Relaxed structures: Te3Se4

Hydrostatic pressure was applied to Te3Se4. The atoms and the lattice relaxed at each pressure.

Te3Se4 (C2/m), relaxed in rev-vdW-DF2 (VASP):
{"group": "C2/m", "cell": {"a": 12.66, "b": 3.91, "c": 9.161, "beta": 113.06}, "sites": [["Se", "4i", 0.0836, 0, 0.4541], ["Se", "4i", 0.177, 0.5, 0.0817], ["Te", "2a", 0, 0, 0], ["Te", "4i", 0.2065, 0.5, 0.6704]]}

Te3Se4 (C2/m), relaxed in vdW-DF3-opt2 (Quantum ESPRESSO):
{"group": "C2/m", "cell": {"a": 12.658, "b": 3.907, "c": 9.17, "beta": 113.15}, "sites": [["Se", "4i", 0.0833, 0, 0.4542], ["Se", "4i", 0.1771, 0.5, 0.0819], ["Te", "2a", 0, 0, 0], ["Te", "4i", 0.2067, 0.5, 0.6704]]}

Te3Se4 (C2/m), relaxed in LDA (SIESTA):
{"group": "C2/m", "cell": {"a": 12.451, "b": 3.94, "c": 8.927, "beta": 112.27}, "sites": [["Se", "4i", 0.088, 0, 0.4486], ["Se", "4i", 0.1776, 0.5, 0.0785], ["Te", "2a", 0, 0, 0], ["Te", "4i", 0.2041, 0.5, 0.6703]]}

Te3Se4 (C2/m), at 1.5 GPa, relaxed in r2SCAN+D3(BJ) (VASP):
{"group": "C2/m", "cell": {"a": 12.486, "b": 3.85, "c": 8.976, "beta": 112.63}, "sites": [["Se", "4i", 0.0823, 0, 0.4533], ["Se", "4i", 0.1762, 0.5, 0.0846], ["Te", "2a", 0, 0, 0], ["Te", "4i", 0.205, 0.5, 0.6703]]}

Te3Se4 (C2/m), at 1.5 GPa, relaxed in rev-vdW-DF2 (VASP):
{"group": "C2/m", "cell": {"a": 12.414, "b": 3.895, "c": 8.845, "beta": 111.88}, "sites": [["Se", "4i", 0.0844, 0, 0.4473], ["Se", "4i", 0.1772, 0.5, 0.0801], ["Te", "2a", 0, 0, 0], ["Te", "4i", 0.2023, 0.5, 0.6693]]}

Te3Se4 (C2/m), at 1.5 GPa, relaxed in vdW-DF3-opt2 (Quantum ESPRESSO):
{"group": "C2/m", "cell": {"a": 12.424, "b": 3.891, "c": 8.862, "beta": 112.05}, "sites": [["Se", "4i", 0.0838, 0, 0.4475], ["Se", "4i", 0.1774, 0.5, 0.0801], ["Te", "2a", 0, 0, 0], ["Te", "4i", 0.2028, 0.5, 0.6693]]}

Te3Se4 (C2/m), at 1.5 GPa, relaxed in LDA (SIESTA) (doubtful: it relaxed to a cell whose proportions differ from the given one's by over 8%):
{"group": "C2/m", "cell": {"a": 12.017, "b": 3.984, "c": 8.513, "beta": 110.35}, "sites": [["Se", "4i", 0.0914, 0, 0.4375], ["Se", "4i", 0.1782, 0.5, 0.0811], ["Te", "2a", 0, 0, 0], ["Te", "4i", 0.1945, 0.5, 0.6699]]}

Te3Se4 (C2/m), at 3 GPa, relaxed in r2SCAN+D3(BJ) (VASP):
{"group": "C2/m", "cell": {"a": 12.245, "b": 3.84, "c": 8.727, "beta": 111.39}, "sites": [["Se", "4i", 0.0839, 0, 0.4484], ["Se", "4i", 0.1765, 0.5, 0.0849], ["Te", "2a", 0, 0, 0], ["Te", "4i", 0.2014, 0.5, 0.6694]]}

Te3Se4 (C2/m), at 3 GPa, relaxed in rev-vdW-DF2 (VASP):
{"group": "C2/m", "cell": {"a": 12.047, "b": 3.912, "c": 8.528, "beta": 109.79}, "sites": [["Se", "4i", 0.0881, 0, 0.4404], ["Se", "4i", 0.1778, 0.5, 0.083], ["Te", "2a", 0, 0, 0], ["Te", "4i", 0.1948, 0.5, 0.6693]]}

Te3Se4 (C2/m), at 3 GPa, relaxed in vdW-DF3-opt2 (Quantum ESPRESSO):
{"group": "C2/m", "cell": {"a": 12.104, "b": 3.899, "c": 8.574, "beta": 110.34}, "sites": [["Se", "4i", 0.0868, 0, 0.4411], ["Se", "4i", 0.1778, 0.5, 0.0821], ["Te", "2a", 0, 0, 0], ["Te", "4i", 0.1966, 0.5, 0.669]]}

Te3Se4 (C2/m), at 3 GPa, relaxed in LDA (SIESTA) (doubtful: it relaxed to a cell whose proportions differ from the given one's by over 8%):
{"group": "C2/m", "cell": {"a": 11.576, "b": 4.032, "c": 8.226, "beta": 108.78}, "sites": [["Se", "4i", 0.0941, 0, 0.4271], ["Se", "4i", 0.1802, 0.5, 0.0861], ["Te", "2a", 0, 0, 0], ["Te", "4i", 0.1852, 0.5, 0.6704]]}

Te3Se4 (C2/m), at 4.5 GPa, relaxed in r2SCAN+D3(BJ) (VASP):
{"group": "C2/m", "cell": {"a": 11.997, "b": 3.837, "c": 8.476, "beta": 109.53}, "sites": [["Se", "4i", 0.087, 0, 0.4448], ["Se", "4i", 0.1763, 0.5, 0.0872], ["Te", "2a", 0, 0, 0], ["Te", "4i", 0.1964, 0.5, 0.67]]}

Te3Se4 (C2/m), at 4.5 GPa, relaxed in rev-vdW-DF2 (VASP) (doubtful: it relaxed to a cell whose proportions differ from the given one's by over 8%):
{"group": "C2/m", "cell": {"a": 11.382, "b": 4.004, "c": 8.077, "beta": 106.07}, "sites": [["Se", "4i", 0.0971, 0, 0.4305], ["Se", "4i", 0.1791, 0.5, 0.0941], ["Te", "2a", 0, 0, 0], ["Te", "4i", 0.181, 0.5, 0.6745]]}

Te3Se4 (C2/m), at 4.5 GPa, relaxed in vdW-DF3-opt2 (Quantum ESPRESSO) (doubtful: it relaxed to a cell whose proportions differ from the given one's by over 8%):
{"group": "C2/m", "cell": {"a": 11.398, "b": 4.001, "c": 8.127, "beta": 106.83}, "sites": [["Se", "4i", 0.0957, 0, 0.4295], ["Se", "4i", 0.1798, 0.5, 0.0929], ["Te", "2a", 0, 0, 0], ["Te", "4i", 0.1824, 0.5, 0.6729]]}

Te3Se4 (C2/m), at 4.5 GPa, relaxed in LDA (SIESTA) (doubtful: it relaxed to a cell whose proportions differ from the given one's by over 8%):
{"group": "C2/m", "cell": {"a": 11.34, "b": 4.035, "c": 8.09, "beta": 108.09}, "sites": [["Se", "4i", 0.0943, 0, 0.4217], ["Se", "4i", 0.1816, 0.5, 0.0892], ["Te", "2a", 0, 0, 0], ["Te", "4i", 0.1802, 0.5, 0.6705]]}

Te3Se4 (C2/m), at 6 GPa, relaxed in r2SCAN+D3(BJ) (VASP):
{"group": "C2/m", "cell": {"a": 11.172, "b": 3.943, "c": 7.447, "beta": 93.88}, "sites": [["Se", "4i", 0.1162, 0, 0.4583], ["Se", "4i", 0.1535, 0.5, 0.1524], ["Te", "2a", 0, 0, 0], ["Te", "4i", 0.1588, 0.5, 0.7062]]}

Te3Se4 (C2/m), at 6 GPa, relaxed in rev-vdW-DF2 (VASP):
{"group": "C2/m", "cell": {"a": 11.176, "b": 3.988, "c": 7.386, "beta": 92.3}, "sites": [["Se", "4i", 0.1174, 0, 0.4546], ["Se", "4i", 0.1524, 0.5, 0.1558], ["Te", "2a", 0, 0, 0], ["Te", "4i", 0.1535, 0.5, 0.7104]]}

Te3Se4 (C2/m), at 6 GPa, relaxed in vdW-DF3-opt2 (Quantum ESPRESSO):
{"group": "C2/m", "cell": {"a": 11.182, "b": 3.984, "c": 7.395, "beta": 92.15}, "sites": [["Se", "4i", 0.1172, 0, 0.4555], ["Se", "4i", 0.1516, 0.5, 0.1573], ["Te", "2a", 0, 0, 0], ["Te", "4i", 0.1541, 0.5, 0.7116]]}

Te3Se4 (C2/m), at 6 GPa, relaxed in LDA (SIESTA):
{"group": "C2/m", "cell": {"a": 11.135, "b": 4.002, "c": 7.345, "beta": 92.03}, "sites": [["Se", "4i", 0.1171, 0, 0.4561], ["Se", "4i", 0.1534, 0.5, 0.1566], ["Te", "2a", 0, 0, 0], ["Te", "4i", 0.1538, 0.5, 0.7166]]}
